Relaxed structures: VO2

In VO2, one V atom in 8 was replaced by Ca, Rh or La. All runs used one cell of 24 atoms, in which the atoms and the lattice relaxed.

Ca substituting for V in VO2 (Pnma), 1 in 8, spin-polarized, relaxed in r2SCAN:
24
Lattice="0.1692 3.2264 5.0088 0.136 -2.8621 4.782 9.5104 0.064 0.3025" pbc="T T T"
O 5.211 -0.504 1.783
O 3.013 0.809 2.079
V 6.27 0.985 2.459
V 3.816 -0.262 3.209
O 7.109 -0.553 3.341
O 9.195 0.949 3.823
O 4.784 0.961 3.905
O 2.422 -0.423 4.265
O 2.41 2.127 4.322
V 8.343 -0.803 4.617
V 8.391 2.187 4.627
Ca 1.573 -2.22 5.304
V 1.426 0.841 5.389
O 0.223 -0.453 5.584
O 7.393 1.204 5.719
O 7.432 -1.732 5.803
O 0.266 2.102 5.757
O 5.231 -0.357 6.661
O 2.455 0.709 6.733
V 6.227 1.131 7.2
V 3.649 -0.353 7.771
O 7.18 -0.245 8.226
O 4.519 1.203 8.47
O 9.352 1.026 9.005

Ca substituting for V in VO2 (Pnma), 1 in 8, spin-polarized, relaxed in PBEsol:
24
Lattice="0.1692 3.2288 5.0386 0.1169 -2.8025 4.7714 9.5159 0.096 0.2835" pbc="T T T"
O 5.268 -0.463 1.828
O 3.087 0.883 1.999
V 6.287 0.994 2.545
V 3.83 -0.211 3.173
O 7.114 -0.388 3.461
O 4.745 1.016 3.919
O 9.271 0.971 3.982
O 2.371 -0.416 4.114
O 2.308 2.184 4.178
V 8.379 -0.75 4.704
V 8.409 2.253 4.763
V 1.327 0.884 5.193
Ca 1.605 -2.167 5.279
O 0.212 -0.482 5.657
O 7.363 1.278 5.849
O 0.245 2.167 5.828
O 7.452 -1.681 5.869
O 2.501 0.673 6.545
O 5.247 -0.307 6.617
V 6.206 1.089 7.234
V 3.539 -0.228 7.634
O 7.143 -0.166 8.274
O 4.494 1.199 8.421
O 9.324 1.123 9.018

Ca substituting for V in VO2 (Pnma), 1 in 8, spin-polarized, relaxed in HSE06:
24
Lattice="0.1444 3.2334 5.0895 0.1301 -2.9068 4.8834 9.5615 0.0346 0.2775" pbc="T T T"
O 5.245 -0.504 1.82
O 2.955 0.712 2.113
V 6.245 0.944 2.442
V 3.798 -0.327 3.206
O 7.152 -0.569 3.451
O 9.238 1.104 3.801
O 4.766 0.885 3.899
O 9.063 -2.318 4.254
O 2.523 -0.47 4.342
O 2.461 2.102 4.354
V 8.377 2.253 4.596
V 8.219 -0.562 4.811
Ca 1.565 -2.251 5.287
O 0.294 -0.424 5.545
V 1.497 0.838 5.496
O 7.553 1.06 5.746
O 0.425 2.039 5.917
O 7.41 -1.702 6.035
O 5.188 -0.502 6.795
O 2.485 0.625 6.83
V 6.227 1.08 7.363
V 3.665 -0.469 7.878
O 7.123 -0.402 8.429
O 4.491 1.151 8.514

Rh substituting for V in VO2 (Pnma), 1 in 8, spin-polarized, relaxed in r2SCAN:
24
Lattice="0.0212 2.8611 4.807 0.0212 -2.8611 4.807 9.2814 0 0.041" pbc="T T T"
O 4.867 -0.689 1.387
O 2.573 0.715 1.867
V 5.92 0.715 1.928
V 3.372 -0.646 2.895
O 6.836 -0.724 2.969
O 4.505 0.715 3.459
O 9.107 -2.146 3.822
O 9.107 0.715 3.832
O 2.216 -0.603 4.263
O 2.216 2.034 4.263
V 7.998 -0.682 4.354
V 7.998 2.113 4.354
Rh 1.308 -2.146 5.133
O 7.172 -2.146 5.388
V 1.23 0.715 5.439
O 7.1 0.715 5.365
O 0.203 -0.631 5.881
O 0.203 2.062 5.881
O 4.888 -0.741 6.194
O 2.464 0.715 6.7
V 5.905 0.715 6.801
V 3.393 -0.784 7.702
O 6.857 -0.707 7.776
O 4.446 0.715 8.209

Rh substituting for V in VO2 (Pnma), 1 in 8, spin-polarized, relaxed in PBEsol:
24
Lattice="0.0094 2.8272 4.8118 0.0094 -2.8272 4.8118 9.2833 0 0.0182" pbc="T T T"
O 4.86 -0.694 1.38
O 2.577 0.707 1.81
V 5.918 0.707 1.97
V 3.364 -0.652 2.843
O 6.811 -0.714 3.008
O 4.499 0.707 3.442
O 9.083 -2.12 3.812
O 9.093 0.707 3.829
O 2.209 -0.606 4.195
O 2.209 2.019 4.195
V 7.984 -0.681 4.39
V 7.984 2.095 4.39
Rh 1.303 -2.12 5.11
O 7.157 -2.12 5.424
V 1.209 0.707 5.376
O 7.11 0.707 5.411
O 0.192 -0.646 5.882
O 0.192 2.06 5.882
O 4.869 -0.719 6.192
O 2.482 0.707 6.649
V 5.896 0.707 6.821
V 3.373 -0.762 7.655
O 6.82 -0.699 7.82
O 4.432 0.707 8.214

La substituting for V in VO2 (Pnma), 1 in 8, spin-polarized, relaxed in r2SCAN:
24
Lattice="0.4059 2.9696 4.9181 0.4161 -2.9948 4.9326 10.0452 -0.0188 0.7813" pbc="T T T"
O 5.649 -0.879 2.341
O 3.618 0.717 2.279
V 6.757 0.732 2.893
V 4.282 -0.455 3.533
O 7.647 -0.845 3.738
O 2.447 -0.483 4.139
O 4.325 -2.176 4.151
O 9.987 0.685 4.182
O 2.504 1.992 4.212
O 9.958 -2.21 4.378
O 5.237 0.578 4.392
V 1.147 0.722 4.642
V 9.027 -0.972 5.042
V 8.881 2.28 5.168
La 2.185 -2.21 5.723
O 8.142 0.687 6.079
O 8.134 -2.236 6.23
O 10.484 -0.558 6.429
O 10.493 2.063 6.355
O 3.358 0.238 6.755
O 6.047 -0.671 7.349
V 7.291 0.706 7.588
V 4.212 -0.542 7.882
O 8.067 -0.699 8.694

La substituting for V in VO2 (Pnma), 1 in 8, spin-polarized, relaxed in PBEsol:
24
Lattice="0.3925 2.9178 4.9257 0.3991 -2.9414 4.94 10.0414 -0.0124 0.7518" pbc="T T T"
O 3.616 0.688 2.202
O 5.666 -0.86 2.33
V 6.721 0.723 2.934
V 4.252 -0.45 3.497
O 7.612 -0.825 3.813
O 4.333 -2.16 4.12
O 2.439 -0.482 4.087
O 2.43 1.976 4.083
O 9.896 0.707 4.193
O 5.188 0.615 4.361
V 1.124 0.71 4.615
V 8.934 -0.911 5.137
V 8.942 2.322 5.151
O 0.452 -0.582 5.631
O 0.466 2.033 5.623
La 2.198 -2.189 5.653
O 8.184 0.699 6.142
O 8.147 -2.214 6.279
O 3.368 0.289 6.687
O 6.034 -0.665 7.294
V 7.271 0.68 7.624
V 4.179 -0.528 7.825
O 8.013 -0.707 8.757
O 10.318 0.696 9.321
